Relaxed structures: In3GaSe3S

Biaxial strain was applied to In3GaSe3S in the (0001) plane. Positive strain is tensile. Indices refer to the conventional cell of the ordered crystal (P3m1). The atoms and the rest of the lattice relaxed, so that the only stress is the imposed one.

In3GaSe3S (P3m1), -1.2% biaxial strain in the (0001) plane, relaxed in PBE+D3(BJ):
{"group": "P3m1", "cell": {"a": 3.881, "c": 16.488}, "sites": [["Ga", "1c", "2/3", "1/3", 0.9204], ["In", "1b", "1/3", "2/3", 0.4146], ["In", "1b", "1/3", "2/3", 0.5833], ["In", "1c", "2/3", "1/3", 0.0798], ["S", "1a", 0, 0, 0.1517], ["Se", "1a", 0, 0, 0.8518], ["Se", "1c", "2/3", "1/3", 0.3318], ["Se", "1c", "2/3", "1/3", 0.6666]]}

In3GaSe3S (P3m1), +1.2% biaxial strain in the (0001) plane, relaxed in PBE+D3(BJ):
{"group": "P3m1", "cell": {"a": 3.975, "c": 16.196}, "sites": [["Ga", "1c", "2/3", "1/3", 0.9192], ["In", "1b", "1/3", "2/3", 0.4127], ["In", "1b", "1/3", "2/3", 0.5849], ["In", "1c", "2/3", "1/3", 0.0818], ["S", "1a", 0, 0, 0.1512], ["Se", "1a", 0, 0, 0.852], ["Se", "1c", "2/3", "1/3", 0.3317], ["Se", "1c", "2/3", "1/3", 0.6664]]}

In3GaSe3S (P3m1), +2.4% biaxial strain in the (0001) plane, relaxed in PBE+D3(BJ):
{"group": "P3m1", "cell": {"a": 4.023, "c": 16.013}, "sites": [["Ga", "1c", "2/3", "1/3", 0.9183], ["In", "1b", "1/3", "2/3", 0.4115], ["In", "1b", "1/3", "2/3", 0.5859], ["In", "1c", "2/3", "1/3", 0.0831], ["S", "1a", 0, 0, 0.1512], ["Se", "1a", 0, 0, 0.8519], ["Se", "1c", "2/3", "1/3", 0.3314], ["Se", "1c", "2/3", "1/3", 0.6666]]}

In3GaSe3S (P3m1), +2.4% biaxial strain in the (0001) plane, other dimensions held, relaxed in PBE+D3(BJ):
{"group": "P3m1", "cell": {"a": 4.023, "c": 16.353}, "sites": [["Ga", "1c", "2/3", "1/3", 0.9198], ["In", "1b", "1/3", "2/3", 0.4132], ["In", "1b", "1/3", "2/3", 0.5845], ["In", "1c", "2/3", "1/3", 0.0816], ["S", "1a", 0, 0, 0.1488], ["Se", "1a", 0, 0, 0.8541], ["Se", "1c", "2/3", "1/3", 0.3342], ["Se", "1c", "2/3", "1/3", 0.6639]]}
